Relaxed structures: Zn2GeSiN4

A uniaxial stress strained Zn2GeSiN4 along [001]. Positive strain is tensile. Indices refer to the conventional cell of the ordered crystal (Pc). The atoms and the rest of the lattice relaxed, so that the only stress is the imposed one.

Zn2GeSiN4 (Pc), -2.4% uniaxial strain along [001], relaxed in PBEsol (VASP):
{"group": "Pc", "cell": {"a": 5.125, "b": 6.389, "c": 5.21, "beta": 90.03}, "sites": [["Ge", "2a", 0.501, 0.1285, 0.0734], ["N", "2a", 0.3409, 0.3602, 0.9348], ["N", "2a", 0.3947, 0.1137, 0.41], ["N", "2a", 0.8631, 0.15, 0.0526], ["N", "2a", 0.8988, 0.4038, 0.6032], ["Si", "2a", 0.0001, 0.3776, 0.9231], ["Zn", "2a", 0.0005, 0.129, 0.4197], ["Zn", "2a", 0.5029, 0.3809, 0.5832]]}

Zn2GeSiN4 (Pc), -1.2% uniaxial strain along [001], relaxed in PBEsol (VASP):
{"group": "Pc", "cell": {"a": 5.117, "b": 6.358, "c": 5.274, "beta": 90.03}, "sites": [["Ge", "2a", 0.5007, 0.1281, 0.0735], ["N", "2a", 0.3416, 0.3604, 0.9334], ["N", "2a", 0.3949, 0.1137, 0.4073], ["N", "2a", 0.8636, 0.1496, 0.0537], ["N", "2a", 0.8992, 0.404, 0.6057], ["Si", "2a", 0, 0.3779, 0.9234], ["Zn", "2a", 0.5022, 0.3803, 0.5845], ["Zn", "2a", 0.9998, 0.1296, 0.4184]]}

Zn2GeSiN4 (Pc), +1.2% uniaxial strain along [001], relaxed in PBEsol (VASP):
{"group": "Pc", "cell": {"a": 5.101, "b": 6.304, "c": 5.402, "beta": 90.01}, "sites": [["Ge", "2a", 0.5001, 0.1274, 0.0737], ["N", "2a", 0.343, 0.361, 0.931], ["N", "2a", 0.3954, 0.1138, 0.4024], ["N", "2a", 0.8646, 0.1489, 0.0557], ["N", "2a", 0.9, 0.4042, 0.6105], ["Si", "2a", 0.9997, 0.3787, 0.924], ["Zn", "2a", 0.5008, 0.3791, 0.5869], ["Zn", "2a", 0.9984, 0.1305, 0.4159]]}

Zn2GeSiN4 (Pc), +2.4% uniaxial strain along [001], relaxed in PBEsol (VASP):
{"group": "Pc", "cell": {"a": 5.091, "b": 6.28, "c": 5.466, "beta": 90.0}, "sites": [["Ge", "2a", 0.4998, 0.127, 0.0736], ["N", "2a", 0.3436, 0.3613, 0.93], ["N", "2a", 0.3957, 0.1138, 0.4001], ["N", "2a", 0.8651, 0.1486, 0.0564], ["N", "2a", 0.9004, 0.4043, 0.6127], ["Si", "2a", 0.9995, 0.379, 0.9244], ["Zn", "2a", 0.5001, 0.3785, 0.588], ["Zn", "2a", 0.9977, 0.1309, 0.4148]]}

Zn2GeSiN4 (Pc), +2.4% uniaxial strain along [001], other dimensions held, relaxed in PBEsol (VASP):
{"group": "Pc", "cell": {"a": 5.109, "b": 6.33, "c": 5.466, "beta": 90.02}, "sites": [["Ge", "2a", 0.4998, 0.1272, 0.0734], ["N", "2a", 0.3434, 0.3609, 0.9309], ["N", "2a", 0.3961, 0.1134, 0.4007], ["N", "2a", 0.8649, 0.1493, 0.0556], ["N", "2a", 0.9006, 0.4047, 0.6121], ["Si", "2a", 0.9995, 0.379, 0.9246], ["Zn", "2a", 0.4998, 0.3786, 0.5875], ["Zn", "2a", 0.9979, 0.1305, 0.4151]]}
